Orthorhombic V6MoWMn8 from first principles

This crystal was built from V3WMn4 (Pmmm) by replacing 50% of the W by Mo in an ordered pattern.

Method
Structure relaxed by r2SCAN in the program VASP. Relaxed separately: PBEsol (GPAW) and the machine-learned potential PET-OMat-S.

Computing times, on virtual CPUs of a shared Intel Xeon server
Method | k-points | One run
r2SCAN (VASP) | 7×7×7 | not given
r2SCAN (GPAW) | 7×7×7 | 52 min on 8 CPUs
PBEsol (GPAW) | 7×7×7 | 13 min on 8 CPUs
rMS-RPBEl (VASP) | 7×7×7 | not given
PET-OMat-S | n/a | under 1 s on 1 CPU
One run is the wall time to compute the 16-atom cell from scratch, at fixed geometry with those k-points, plus any analysis of its bands, orbitals and charges, which differs between methods.

The properties listed below are for a state with no moment on Mn. The formation energy's elemental references include antiferromagnetic fcc Mn. The density of states is a broadened average over interpolated bands, and can be 20% or more from the value at the Fermi level itself.

Properties
Formation energy (eV/atom): r2SCAN gives −0.035, PBEsol gives −0.213, PET-OMat-S gives −0.214
Volume per atom (Å³): r2SCAN gives 12.08, PBEsol gives 11.93, PET-OMat-S gives 12.28
Bulk modulus (GPa): PET-OMat-S gives 227
Density of states within 0.4 eV of E_F (states/eV per atom): r2SCAN gives 0.61, PBEsol gives 0.79

It has no band gap in r2SCAN, and the states at the Fermi level are mainly V d and Mn d.

Stability
At 0 K, PET-OMat-S finds no imaginary vibration in a supercell of 64 atoms.

Structure
The crystal is orthorhombic (Fmmm). Its primitive cell in POSCAR format:
V6MoWMn8
1.0
-2.8927 4.0916 0
-2.8927 -4.0916 0
2.8927 0 8.1649
V Mn Mo W
6 8 1 1
Direct
0.0001 0.0001 0.0002
0.4999 0.4999 0.9998
0.3725 0.8716 0.2441
0.8716 0.3725 0.2441
0.6284 0.1275 0.7559
0.1275 0.6284 0.7559
0 0.5 0
0.5 0 0
0.25 0.75 0.5
0.75 0.25 0.5
0.8725 0.8725 0.2449
0.3724 0.3724 0.2449
0.1276 0.1276 0.7551
0.6275 0.6275 0.7551
0.25 0.25 0.5
0.75 0.75 0.5